Relaxed structures: Tl2SnCl6

Films of Tl2SnCl6 with (111) faces were cut to different thicknesses. Each has the bulk's composition, and bare surfaces. The in-plane lattice was held at the bulk's, and all atoms relaxed.

The (111) surface of Tl2SnCl6 (Fm-3m), 5.9 Å film, relaxed in PBE:
9
Lattice="7.2659 0 0 -3.6329 6.2924 0 0 0 15.9663" pbc="T T F"
Cl 3.633 0.067 6.566
Cl 1.874 3.113 6.566
Cl 5.391 3.113 6.566
Tl 0 0 6.992
Sn 3.633 2.097 7.983
Tl 0 4.195 8.974
Cl 1.874 1.082 9.4
Cl 5.391 1.082 9.4
Cl 3.633 4.128 9.4

The (111) surface of Tl2SnCl6 (Fm-3m), 11.9 Å film, relaxed in PBE:
18
Lattice="7.2659 0 0 -3.6329 6.2924 0 0 0 21.8989" pbc="T T F"
Cl 3.633 0.052 6.531
Cl 1.861 3.12 6.531
Cl 5.405 3.12 6.531
Tl 0 0 6.945
Sn 3.633 2.097 7.894
Tl 0 4.195 9.177
Cl 1.891 1.092 9.362
Cl 5.375 1.092 9.362
Cl 3.633 4.109 9.362
Cl 0 2.184 12.537
Cl -1.742 5.201 12.537
Cl 1.742 5.201 12.537
Tl 3.633 2.097 12.722
Sn 0 4.195 14.005
Tl 0 0 14.954
Cl -1.772 3.172 15.368
Cl 1.772 3.172 15.368
Cl 0 6.241 15.368

The (111) surface of Tl2SnCl6 (Fm-3m), 17.8 Å film, relaxed in PBE:
27
Lattice="7.2659 0 0 -3.6329 6.2924 0 0 0 27.8314" pbc="T T F"
Cl 3.633 0.048 6.554
Cl 1.858 3.122 6.554
Cl 5.407 3.122 6.554
Tl 0 0 6.965
Sn 3.633 2.097 7.906
Tl 0 4.195 9.27
Cl 1.895 1.094 9.386
Cl 5.371 1.094 9.386
Cl 3.633 4.104 9.386
Cl 0 2.172 12.497
Cl -1.752 5.207 12.497
Cl 1.752 5.207 12.497
Tl 3.633 2.097 12.589
Sn 0 4.195 13.916
Tl 0 0 15.242
Cl -1.752 3.183 15.334
Cl 1.752 3.183 15.334
Cl 0 6.218 15.334
Cl 1.738 1.003 18.445
Cl 5.528 1.003 18.445
Cl 3.633 4.285 18.445
Tl 0 4.195 18.562
Sn 0 0 19.926
Tl 3.633 2.097 20.866
Cl 0 2.049 21.277
Cl -1.858 5.268 21.277
Cl 1.858 5.268 21.277
